Relaxed structures: Ru9Pt

Shear strain was applied to Ru9Pt between [1-100] and [11-20]. The strain is the decrease of the right angle between them, in hundredths of a radian. Only the atoms relaxed in the strained cells.

Ru9Pt (P-6m2), +1.8% shear strain between [1-100] and [11-20], relaxed in r2SCAN (VASP):
{"group": "Pm", "cell": {"a": 2.694, "b": 21.522, "c": 2.715, "beta": 119.22}, "sites": [["Pt", "1b", 0.9999, 0.5, 0.0006], ["Ru", "1a", 0.3335, 0, 0.6665], ["Ru", "2c", 0, 0.0987, 0.0024], ["Ru", "2c", 0.3333, 0.3934, 0.6644], ["Ru", "2c", 0.3333, 0.1982, 0.6656], ["Ru", "2c", 0.9999, 0.2973, 0.0007]]}

Ru9Pt (P-6m2), +1.8% shear strain between [1-100] and [11-20], relaxed in PBEsol (VASP):
{"group": "Pm", "cell": {"a": 2.677, "b": 21.402, "c": 2.698, "beta": 119.22}, "sites": [["Pt", "1b", 0, 0.5, 0.0009], ["Ru", "1a", 0.3335, 0, 0.6665], ["Ru", "2c", 0.0001, 0.0987, 0.0022], ["Ru", "2c", 0.3333, 0.1983, 0.6655], ["Ru", "2c", 0.3333, 0.3938, 0.6645], ["Ru", "2c", 0.9999, 0.2974, 0.0007]]}

Ru9Pt (P-6m2), +3.6% shear strain between [1-100] and [11-20], relaxed in r2SCAN (VASP):
{"group": "Pm", "cell": {"a": 2.673, "b": 21.522, "c": 2.715, "beta": 118.44}, "sites": [["Pt", "1b", 0.9998, 0.5, 0.0015], ["Ru", "1a", 0.3338, 0, 0.6662], ["Ru", "2c", 0.0001, 0.0987, 0.0044], ["Ru", "2c", "1/3", 0.3935, 0.6624], ["Ru", "2c", 0.3334, 0.1982, 0.6645], ["Ru", "2c", 0.9998, 0.2973, 0.0016]]}

Ru9Pt (P-6m2), +3.6% shear strain between [1-100] and [11-20], relaxed in PBEsol (VASP):
{"group": "Pm", "cell": {"a": 2.656, "b": 21.402, "c": 2.699, "beta": 118.44}, "sites": [["Pt", "1b", 0.9998, 0.5, 0.0017], ["Ru", "1a", 0.3338, 0, 0.6659], ["Ru", "2c", 0.0001, 0.0988, 0.0042], ["Ru", "2c", 0.3333, 0.3939, 0.6626], ["Ru", "2c", 0.3334, 0.1982, 0.6644], ["Ru", "2c", 0.9998, 0.2974, 0.0017]]}

Ru9Pt (P-6m2), +5.4% shear strain between [1-100] and [11-20], relaxed in r2SCAN (VASP):
{"group": "Pm", "cell": {"a": 2.652, "b": 21.522, "c": 2.716, "beta": 117.66}, "sites": [["Pt", "1b", 0.9998, 0.5, 0.0018], ["Ru", "1a", 0.3339, 0, 0.6655], ["Ru", "2c", 0.3334, 0.3935, 0.6609], ["Ru", "2c", 0.3335, 0.1981, 0.6637], ["Ru", "2c", 0.9997, 0.2974, 0.0026], ["Ru", "2c", 0, 0.0987, 0.0058]]}

Ru9Pt (P-6m2), +5.4% shear strain between [1-100] and [11-20], relaxed in PBEsol (VASP):
{"group": "Pm", "cell": {"a": 2.636, "b": 21.402, "c": 2.699, "beta": 117.66}, "sites": [["Pt", "1b", 0.9998, 0.5, 0.0025], ["Ru", "1a", 0.3339, 0, 0.665], ["Ru", "2c", 0.3334, 0.3939, 0.6611], ["Ru", "2c", 0.3335, 0.1982, 0.6635], ["Ru", "2c", 0.9997, 0.2975, 0.0028], ["Ru", "2c", 0.9999, 0.0988, 0.0055]]}
